Computed properties of NiBi2SiO6 (R3)

NiBi2SiO6 was derived from NiBi2SnO6 (R3; itself made from BiFeO3 by substitution) by replacing Sn by Si.

GPAW relaxed the cell in PBEsol, with GPAW's PBE PAW data sets, plane waves to 800 eV, Gaussian smearing of 0.02 eV. That geometry also served for the hybrid PBEsol0 (VASP) and PBE+U (VASP; U = 5.3 eV on Ni d).

Computing times, on virtual CPUs of a shared server
Method | k-points | One run
PBEsol (GPAW) | 6×6×6 | 2.6 min on 8 CPUs
PBE+U (VASP) | 6×6×6 | not given
r2SCAN (VASP) | 6×6×6 | not given
PBEsol0 (VASP) | 3×3×3 | not given
One run is the wall time to compute the 10-atom cell from scratch, at fixed geometry with those k-points, plus any analysis of its bands, orbitals and charges, which differs between methods.

The PBEsol0 k-mesh misses a band edge, which was reached by a step of 0.27 eV along the PBEsol bands. Spin-orbit coupling is left out of the properties listed below, though the crystal holds Bi. The spins were started parallel, and another order may lie lower. A review of the runs doubts the volume per atom, band gap and harmonic-mean electron mass from PBEsol+U (SIESTA), as this method may have relaxed the cell to another structure than the given one.

The crystal is trigonal (R3). Its primitive cell in extended XYZ format, in Å:
10
Lattice="2.7081 1.5635 4.381 -2.7081 1.5635 4.381 0 -3.1271 4.381" pbc="T T T"
O -2.362 0.17 6.051
O 1.329 1.961 6.051
O 1.034 -2.131 6.051
O -1.257 1.082 8.144
O 1.565 0.547 8.144
O -0.309 -1.629 8.144
Ni 0 0 9.484
Si 0 0 2.835
Bi 0 0 6.423
Bi 0 0 12.98

Si has 6 O at 1.79 to 1.85 Å; Ni has 6 O at 2.01 to 2.13 Å; Bi has 6 O at 2.33 to 2.44 Å.

At 0 K, the machine-learned potential MACE-MPA-0 finds no imaginary vibration in a supercell of 80 atoms. Local-orbital PBEsol+U in the program SIESTA relaxes the crystal into a higher symmetry, or very nearly so.

Property | PBEsol | PBEsol0 | PBE+U
Band gap (eV) | 1.09 | 5.13 | 2.82
Formation energy (eV/atom) | −1.529 | n/a | n/a
Spin moment per atom (μB) | 0.20 | 0.20 | 0.20
Volume per atom (Å³) | 11.13 | n/a | n/a
Harmonic-mean electron mass (m_e) | 1.526 | n/a | 0.603

In PBEsol the valence edge is mainly Ni d and O p; the conduction edge is mainly Ni d.